Relaxed structures: TiTa2NbC4

A uniaxial stress strained TiTa2NbC4 along [010]. Positive strain is tensile. Indices refer to the conventional cell of the ordered crystal (P2/m). On the hexagonal axes of the simpler crystal in which Ti and Nb aren't told apart, [010] is of the type <11-20>. The atoms and the rest of the lattice relaxed, so that the only stress is the imposed one.

TiTa2NbC4 (P2/m), -1.6% uniaxial strain along [010], relaxed in PBE (VASP):
{"group": "P2/m", "cell": {"a": 5.462, "b": 3.095, "c": 5.468, "beta": 109.36}, "sites": [["C", "2m", 0.2498, 0, 0.747], ["C", "2n", 0.2521, 0.5, 0.2538], ["Nb", "1e", 0.5, 0.5, 0], ["Ta", "1a", 0, 0, 0], ["Ta", "1f", 0, 0.5, 0.5], ["Ti", "1g", 0.5, 0, 0.5]]}

TiTa2NbC4 (P2/m), -0.8% uniaxial strain along [010], relaxed in PBE (VASP):
{"group": "P2/m", "cell": {"a": 5.453, "b": 3.121, "c": 5.46, "beta": 109.46}, "sites": [["C", "2m", 0.2498, 0, 0.747], ["C", "2n", 0.2519, 0.5, 0.2535], ["Nb", "1e", 0.5, 0.5, 0], ["Ta", "1a", 0, 0, 0], ["Ta", "1f", 0, 0.5, 0.5], ["Ti", "1g", 0.5, 0, 0.5]]}

TiTa2NbC4 (P2/m), +0.8% uniaxial strain along [010], relaxed in PBE (VASP):
{"group": "P2/m", "cell": {"a": 5.438, "b": 3.171, "c": 5.444, "beta": 109.63}, "sites": [["C", "2m", 0.2498, 0, 0.7469], ["C", "2n", 0.2514, 0.5, 0.253], ["Nb", "1e", 0.5, 0.5, 0], ["Ta", "1a", 0, 0, 0], ["Ta", "1f", 0, 0.5, 0.5], ["Ti", "1g", 0.5, 0, 0.5]]}

TiTa2NbC4 (P2/m), +1.6% uniaxial strain along [010], relaxed in PBE (VASP):
{"group": "P2/m", "cell": {"a": 5.429, "b": 3.196, "c": 5.435, "beta": 109.69}, "sites": [["C", "2m", 0.2498, 0, 0.7468], ["C", "2n", 0.2511, 0.5, 0.2527], ["Nb", "1e", 0.5, 0.5, 0], ["Ta", "1a", 0, 0, 0], ["Ta", "1f", 0, 0.5, 0.5], ["Ti", "1g", 0.5, 0, 0.5]]}

TiTa2NbC4 (P2/m), +1.6% uniaxial strain along [010], other dimensions held, relaxed in PBE (VASP):
{"group": "P2/m", "cell": {"a": 5.445, "b": 3.196, "c": 5.452, "beta": 109.55}, "sites": [["C", "2m", 0.2496, 0, 0.7468], ["C", "2n", 0.2509, 0.5, 0.2526], ["Nb", "1e", 0.5, 0.5, 0], ["Ta", "1a", 0, 0, 0], ["Ta", "1f", 0, 0.5, 0.5], ["Ti", "1g", 0.5, 0, 0.5]]}
